Relaxed structures: In3Ga4AsSb6

One point defect at a time was put into In3Ga4AsSb6: Ga vacancy (site 3 of 4); In vacancy (site 1 of 3); In-on-Sb antisite (site 3 of 6). The perfect cell has 42 atoms. Its lattice was held, and the atoms relaxed.

In3Ga4AsSb6 (Cm), relaxed in r2SCAN:
{"group": "Cm", "cell": {"a": 7.663, "b": 4.424, "c": 25.484, "beta": 95.75}, "sites": [["As", "2a", 0.3929, 0, 0.1788], ["Ga", "2a", 0.0689, 0.5, 0.7066], ["Ga", "2a", 0.1433, 0, 0.4298], ["Ga", "2a", 0.2175, 0.5, 0.1529], ["Ga", "2a", 0.356, 0.5, 0.5682], ["In", "2a", 0.0019, 0, 0.0055], ["In", "2a", 0.2839, 0, 0.8518], ["In", "2a", 0.4276, 0, 0.2829], ["Sb", "2a", 0.034, 0.5, 0.6019], ["Sb", "2a", 0.1085, 0, 0.3256], ["Sb", "2a", 0.1827, 0.5, 0.0478], ["Sb", "2a", 0.2468, 0, 0.7403], ["Sb", "2a", 0.3212, 0.5, 0.4635], ["Sb", "2a", 0.4649, 0.5, 0.8944]]}

A neutral Ga vacancy (site 3 of 4) in In3Ga4AsSb6 (Cm), 42-atom cell, spin-polarized, relaxed in r2SCAN:
41
Lattice="6.6364 -3.8315 0 6.6364 3.8315 0 -2.2121 1.2772 25.3555" pbc="T T T"
Sb 0.004 -0.002 2.735
Sb 4.427 -0.002 2.717
Sb 8.852 -0.001 2.717
In 4.422 -2.553 3.844
In 2.222 1.278 3.844
In 6.64 1.268 3.844
Sb 4.425 -2.555 6.682
Sb 2.219 1.274 6.682
Sb 6.643 1.273 6.682
Ga 2.205 -1.273 7.583
Ga 6.641 -1.297 7.576
Ga 4.444 2.56 7.576
Sb 6.64 -1.405 10.24
Sb 2.055 -1.186 10.247
Sb 4.537 2.616 10.24
Ga 4.404 -0.01 10.874
Ga 8.847 0.023 10.874
Sb -0.005 0.003 13.256
Sb 4.421 0 13.559
Sb 8.846 0.003 13.559
Ga 4.475 -2.583 14.324
Ga 2.156 1.249 14.322
Ga 6.633 1.34 14.322
Sb 4.441 -2.564 17.006
Sb 2.196 1.269 17.003
Sb 6.636 1.295 17.003
In 2.218 -1.281 18.122
In 6.637 -1.27 18.123
In 4.418 2.55 18.123
As 2.219 -1.281 20.786
As 6.638 -1.272 20.787
As 4.421 2.55 20.787
Ga 0.002 -0.001 21.449
Ga 4.427 -0.003 21.46
Ga 8.852 -0.001 21.46
Sb 0 0 24.139
Sb 4.427 -0.005 24.147
Sb 8.854 0 24.147
In 2.213 1.275 25.241
In 6.639 1.277 25.241
In 4.429 -2.557 25.257

A neutral Ga vacancy (site 3 of 4) in In3Ga4AsSb6 (Cm), 42-atom cell, spin-polarized, relaxed in PBEsol (doubtful):
41
Lattice="6.6108 -3.8168 0 6.6108 3.8168 0 -2.2036 1.2723 25.2129" pbc="T T T"
Sb 0.001 -0.001 2.746
Sb 4.407 -0.001 2.719
Sb 8.815 0 2.719
In 4.399 -2.54 3.873
In 2.214 1.277 3.873
In 6.612 1.261 3.873
Sb 4.399 -2.54 6.692
Sb 2.211 1.277 6.691
Sb 6.611 1.264 6.691
Ga 2.186 -1.262 7.591
Ga 6.611 -1.293 7.592
Ga 4.426 2.555 7.592
Sb 6.61 -1.496 10.25
Sb 4.601 2.657 10.25
Sb 2.002 -1.156 10.251
Ga 4.404 0 10.75
Ga 8.812 0.003 10.75
Sb -0.003 0.002 13.044
Sb 4.402 0.002 13.452
Sb 8.81 0.003 13.452
Ga 4.472 -2.582 14.18
Ga 2.131 1.236 14.181
Ga 6.606 1.353 14.181
Sb 4.43 -2.557 16.862
Sb 2.183 1.26 16.862
Sb 6.611 1.296 16.862
In 2.216 -1.279 18.002
In 6.612 -1.26 18.003
In 4.397 2.537 18.003
As 2.212 -1.277 20.659
As 6.612 -1.266 20.66
As 4.402 2.54 20.66
Ga 0.003 -0.002 21.312
Ga 4.41 -0.003 21.326
Ga 8.819 -0.001 21.326
Sb -0.003 0.002 24.003
Sb 4.409 -0.006 24.013
Sb 8.821 0.002 24.013
In 4.412 -2.547 25.138
In 2.204 1.27 25.114
In 6.613 1.273 25.114

A neutral In vacancy (site 1 of 3) in In3Ga4AsSb6 (Cm), 42-atom cell, relaxed in r2SCAN:
41
Lattice="6.6364 -3.8315 0 6.6364 3.8315 0 -2.2121 1.2772 25.3555" pbc="T T T"
Sb -0.026 0.015 2.261
Sb 4.407 0.012 2.61
Sb 8.83 0.01 2.61
In 2.084 1.224 3.646
In 6.618 1.415 3.646
In 4.507 -2.602 3.653
Sb 4.421 -2.552 6.515
Sb 2.198 1.279 6.509
Sb 6.628 1.288 6.509
Ga 2.201 -1.271 7.374
Ga 6.629 -1.27 7.373
Ga 4.415 2.558 7.373
Sb 2.21 -1.276 10.058
Sb 6.635 -1.271 10.058
Sb 4.418 2.552 10.058
Ga -0.007 0.004 10.919
Ga 4.421 -0.001 10.927
Ga 8.848 0.004 10.927
Sb -0.004 0.002 13.599
Sb 4.424 -0.005 13.604
Sb 8.853 0.002 13.604
Ga 4.425 -2.555 14.501
Ga 2.211 1.277 14.469
Ga 6.635 1.278 14.469
Sb 2.22 1.273 17.121
Sb 6.645 1.272 17.121
Sb 4.435 -2.56 17.166
In 2.204 -1.272 18.29
In 6.66 -1.271 18.294
In 4.431 2.53 18.294
As 2.211 -1.277 20.922
As 6.683 -1.276 20.926
As 4.447 2.514 20.926
Ga -0.004 0.002 21.648
Ga 4.446 -0.048 21.644
Ga 8.901 0.005 21.644
Sb 4.428 -0.481 24.302
Sb -0.413 0.238 24.298
Sb 9.267 0.237 24.302
In 2.213 1.276 25.063
In 6.638 1.277 25.063

A neutral In vacancy (site 1 of 3) in In3Ga4AsSb6 (Cm), 42-atom cell, relaxed in PBEsol:
41
Lattice="6.6108 -3.8168 0 6.6108 3.8168 0 -2.2036 1.2723 25.2129" pbc="T T T"
Sb -0.016 0.009 2.13
Sb 4.395 0.007 2.581
Sb 8.802 0.007 2.581
In 4.521 -2.61 3.594
In 2.063 1.205 3.588
In 6.599 1.427 3.588
Sb 4.413 -2.548 6.446
Sb 2.189 1.269 6.439
Sb 6.607 1.286 6.439
Ga 2.2 -1.27 7.305
Ga 6.608 -1.265 7.305
Ga 4.4 2.543 7.305
Sb 2.204 -1.273 9.985
Sb 6.611 -1.264 9.985
Sb 4.401 2.54 9.985
Ga -0.006 0.003 10.844
Ga 4.405 -0.004 10.857
Ga 8.817 0.003 10.857
Sb -0.007 0.004 13.522
Sb 4.406 -0.006 13.531
Sb 8.819 0.004 13.531
Ga 4.408 -2.545 14.433
Ga 2.201 1.273 14.391
Ga 6.609 1.274 14.391
Sb 2.205 1.27 17.04
Sb 6.613 1.272 17.04
Sb 4.412 -2.548 17.097
In 2.187 -1.262 18.218
In 6.634 -1.26 18.22
In 4.408 2.519 18.22
As 2.191 -1.265 20.845
As 6.655 -1.265 20.847
As 4.423 2.503 20.847
Ga 4.423 -0.051 21.559
Ga -0.017 0.01 21.563
Ga 8.866 0.012 21.559
Sb 4.412 -0.534 24.216
Sb -0.464 0.268 24.214
Sb 9.279 0.263 24.216
In 2.204 1.269 24.904
In 6.614 1.274 24.904

A neutral In-on-Sb antisite (site 3 of 6) in In3Ga4AsSb6 (Cm), 42-atom cell, relaxed in r2SCAN:
42
Lattice="6.6364 -3.8315 0 6.6364 3.8315 0 -2.2121 1.2772 25.3555" pbc="T T T"
Sb -0.001 0.001 2.68
Sb 4.424 0 2.686
Sb 8.848 0 2.686
In 4.426 -2.555 3.777
In 2.211 1.275 3.776
In 6.637 1.279 3.776
Sb 4.428 -2.556 6.606
Sb 2.205 1.275 6.605
Sb 6.635 1.285 6.605
Ga 2.212 -1.277 7.461
Ga 6.635 -1.275 7.461
Ga 4.422 2.554 7.461
Sb 2.212 -1.277 10.123
Sb 6.636 -1.275 10.122
Sb 4.422 2.554 10.122
Ga -0.001 0 10.957
Ga 4.424 0 10.988
Ga 8.848 0 10.988
In 0 0 13.642
Sb 4.424 0.001 13.648
Sb 8.847 0 13.648
Ga 4.448 -2.568 14.387
Ga 2.189 1.264 14.391
Ga 6.637 1.304 14.391
Sb 4.408 -2.545 17.056
Sb 2.229 1.288 17.058
Sb 6.636 1.257 17.058
In 2.19 -1.265 18.158
In 6.636 -1.304 18.159
In 4.448 2.568 18.159
As 2.211 -1.277 20.814
As 6.636 -1.281 20.814
As 4.428 2.556 20.814
Ga 0.002 -0.001 21.465
Ga 4.426 0 21.456
Ga 8.85 -0.001 21.456
Sb 0.001 -0.001 24.142
Sb 4.425 0.001 24.136
Sb 8.848 -0.001 24.136
In 4.424 -2.554 25.213
In 2.215 1.278 25.218
In 6.637 1.275 25.218

A neutral In-on-Sb antisite (site 3 of 6) in In3Ga4AsSb6 (Cm), 42-atom cell, relaxed in PBEsol:
42
Lattice="6.6108 -3.8168 0 6.6108 3.8168 0 -2.2036 1.2723 25.2129" pbc="T T T"
Sb -0.001 0.001 2.667
Sb 4.407 0 2.673
Sb 8.814 0 2.673
In 4.409 -2.545 3.761
In 2.202 1.27 3.759
In 6.612 1.274 3.759
Sb 4.411 -2.547 6.574
Sb 2.196 1.27 6.572
Sb 6.609 1.28 6.572
Ga 2.203 -1.272 7.421
Ga 6.61 -1.27 7.421
Ga 4.405 2.544 7.421
Sb 2.203 -1.272 10.075
Sb 6.611 -1.271 10.072
Sb 4.406 2.544 10.072
Ga -0.001 0 10.905
Ga 4.408 0 10.93
Ga 8.815 -0.001 10.93
In 0 0 13.575
Sb 4.407 0.001 13.581
Sb 8.813 -0.001 13.581
Ga 4.434 -2.56 14.292
Ga 2.177 1.257 14.296
Ga 6.611 1.303 14.296
Sb 4.388 -2.533 16.952
Sb 2.222 1.284 16.954
Sb 6.609 1.25 16.954
In 2.179 -1.258 18.052
In 6.61 -1.301 18.053
In 4.432 2.56 18.053
As 2.203 -1.272 20.698
As 6.611 -1.276 20.698
As 4.411 2.547 20.698
Ga 0.003 -0.002 21.334
Ga 4.409 -0.001 21.326
Ga 8.816 -0.001 21.326
Sb 0.001 -0.001 24.003
Sb 4.408 0.001 23.997
Sb 8.814 -0.001 23.997
In 4.407 -2.544 25.074
In 2.206 1.272 25.077
In 6.612 1.27 25.077
